Relaxed structures: ZrTiGe2Si2

In ZrTiGe2Si2, every Ti atom was replaced by Mo, Ta or W. Each began in the structure of ZrTiGe2Si2, and the atoms and the lattice relaxed within its symmetry.

ZrTiGe2Si2 (C2/m), relaxed in r2SCAN:
{"group": "C2/m", "cell": {"a": 9.529, "b": 3.155, "c": 6.965, "beta": 111.3}, "sites": [["Ge", "4i", 0.1733, 0.5, 0.8406], ["Si", "4i", 0.173, 0.5, 0.3314], ["Ti", "2a", 0, 0, 0], ["Zr", "2c", 0, 0, 0.5]]}

ZrMoGe2Si2 (C2/m), relaxed in r2SCAN:
{"group": "C2/m", "cell": {"a": 8.985, "b": 3.313, "c": 6.899, "beta": 111.41}, "sites": [["Ge", "4i", 0.1667, 0.5, 0.8379], ["Mo", "2a", 0, 0, 0], ["Si", "4i", 0.1567, 0.5, 0.3025], ["Zr", "2c", 0, 0, 0.5]]}

ZrTaGe2Si2 (C2/m), relaxed in r2SCAN:
{"group": "C2/m", "cell": {"a": 9.134, "b": 3.395, "c": 6.879, "beta": 111.21}, "sites": [["Ge", "4i", 0.1698, 0.5, 0.8352], ["Si", "4i", 0.1567, 0.5, 0.3085], ["Ta", "2a", 0, 0, 0], ["Zr", "2c", 0, 0, 0.5]]}

ZrWGe2Si2 (C2/m), relaxed in r2SCAN:
{"group": "C2/m", "cell": {"a": 8.98, "b": 3.321, "c": 6.879, "beta": 111.52}, "sites": [["Ge", "4i", 0.1668, 0.5, 0.8365], ["Si", "4i", 0.1568, 0.5, 0.3042], ["W", "2a", 0, 0, 0], ["Zr", "2c", 0, 0, 0.5]]}
